Relaxed structures: Hf4TiC5

In Hf4TiC5, one Ti atom in 4 was replaced by Sc or Ta. All runs used one cell of 40 atoms, in which the atoms and the lattice relaxed.

Hf4TiC5 (I4/m), relaxed in PBEsol:
{"group": "I4/m", "cell": {"a": 7.194, "c": 4.559}, "sites": [["C", "2b", 0, 0, 0.5], ["C", "8h", 0.0985, 0.7051, 0], ["Hf", "8h", 0.0998, 0.7012, 0.5], ["Ti", "2a", 0, 0, 0]]}

Hf4TiC5 (I4/m), relaxed in HSE06:
{"group": "I4/m", "cell": {"a": 7.24, "c": 4.591}, "sites": [["C", "2b", 0, 0, 0.5], ["C", "8h", 0.0983, 0.7058, 0], ["Hf", "8h", 0.0999, 0.7013, 0.5], ["Ti", "2a", 0, 0, 0]]}

Sc substituting for Ti in Hf4TiC5 (I4/m), 1 in 4, relaxed in r2SCAN:
{"group": "I4/m", "cell": {"a": 10.283, "c": 9.207}, "sites": [["C", "4c", 0, 0.5, 0], ["C", "4e", 0, 0, 0.2571], ["C", "8h", 0.0989, 0.8027, 0.5], ["C", "8h", 0.1011, 0.7978, 0], ["C", "16i", 0.0977, 0.3031, 0.2499], ["Hf", "8h", 0.0987, 0.3005, 0.5], ["Hf", "8h", 0.0994, 0.3009, 0], ["Hf", "16i", 0.0995, 0.8003, 0.2504], ["Sc", "2a", 0, 0, 0], ["Ti", "2b", 0, 0, 0.5], ["Ti", "4d", 0, 0.5, 0.25]]}

Sc substituting for Ti in Hf4TiC5 (I4/m), 1 in 4, relaxed in PBEsol:
{"group": "I4/m", "cell": {"a": 10.205, "c": 9.139}, "sites": [["C", "4c", 0, 0.5, 0], ["C", "4e", 0, 0, 0.2567], ["C", "8h", 0.0987, 0.8031, 0.5], ["C", "8h", 0.1009, 0.7982, 0], ["C", "16i", 0.0978, 0.3034, 0.2499], ["Hf", "8h", 0.0986, 0.3005, 0.5], ["Hf", "8h", 0.0996, 0.301, 0], ["Hf", "16i", 0.0998, 0.8003, 0.2503], ["Sc", "2a", 0, 0, 0], ["Ti", "2b", 0, 0, 0.5], ["Ti", "4d", 0, 0.5, 0.25]]}

Sc substituting for Ti in Hf4TiC5 (I4/m), 1 in 4, relaxed in HSE06:
{"group": "I4/m", "cell": {"a": 10.276, "c": 9.204}, "sites": [["C", "4c", 0, 0.5, 0], ["C", "4e", 0, 0, 0.2577], ["C", "8h", 0.0987, 0.8033, 0.5], ["C", "8h", 0.1011, 0.798, 0], ["C", "16i", 0.0973, 0.3038, 0.2499], ["Hf", "8h", 0.0988, 0.3006, 0.5], ["Hf", "8h", 0.0995, 0.3009, 0], ["Hf", "16i", 0.0995, 0.8004, 0.2504], ["Sc", "2a", 0, 0, 0], ["Ti", "2b", 0, 0, 0.5], ["Ti", "4d", 0, 0.5, 0.25]]}

Ta substituting for Ti in Hf4TiC5 (I4/m), 1 in 4, relaxed in r2SCAN:
{"group": "I4/m", "cell": {"a": 10.263, "c": 9.182}, "sites": [["C", "4c", 0, 0.5, 0], ["C", "4e", 0, 0, 0.2486], ["C", "8h", 0.0979, 0.8034, 0], ["C", "8h", 0.0981, 0.8031, 0.5], ["C", "16i", 0.0984, 0.3031, 0.2501], ["Hf", "8h", 0.0995, 0.3017, 0], ["Hf", "8h", 0.0995, 0.3007, 0.5], ["Hf", "16i", 0.0995, 0.7999, 0.2508], ["Ta", "2a", 0, 0, 0], ["Ti", "2b", 0, 0, 0.5], ["Ti", "4d", 0, 0.5, 0.25]]}

Ta substituting for Ti in Hf4TiC5 (I4/m), 1 in 4, relaxed in PBEsol:
{"group": "I4/m", "cell": {"a": 10.189, "c": 9.117}, "sites": [["C", "4c", 0, 0.5, 0], ["C", "4e", 0, 0, 0.2492], ["C", "8h", 0.0981, 0.8033, 0.5], ["C", "8h", 0.0981, 0.8031, 0], ["C", "16i", 0.0983, 0.3033, 0.25], ["Hf", "8h", 0.0996, 0.3007, 0.5], ["Hf", "8h", 0.0996, 0.3017, 0], ["Hf", "16i", 0.0997, 0.8001, 0.2507], ["Ta", "2a", 0, 0, 0], ["Ti", "2b", 0, 0, 0.5], ["Ti", "4d", 0, 0.5, 0.25]]}

Ta substituting for Ti in Hf4TiC5 (I4/m), 1 in 4, relaxed in HSE06:
{"group": "I4/m", "cell": {"a": 10.254, "c": 9.176}, "sites": [["C", "4c", 0, 0.5, 0], ["C", "4e", 0, 0, 0.2488], ["C", "8h", 0.0978, 0.8037, 0], ["C", "8h", 0.0979, 0.8038, 0.5], ["C", "16i", 0.0982, 0.3038, 0.25], ["Hf", "8h", 0.0995, 0.3007, 0.5], ["Hf", "8h", 0.0995, 0.3018, 0], ["Hf", "16i", 0.0996, 0.8, 0.2507], ["Ta", "2a", 0, 0, 0], ["Ti", "2b", 0, 0, 0.5], ["Ti", "4d", 0, 0.5, 0.25]]}
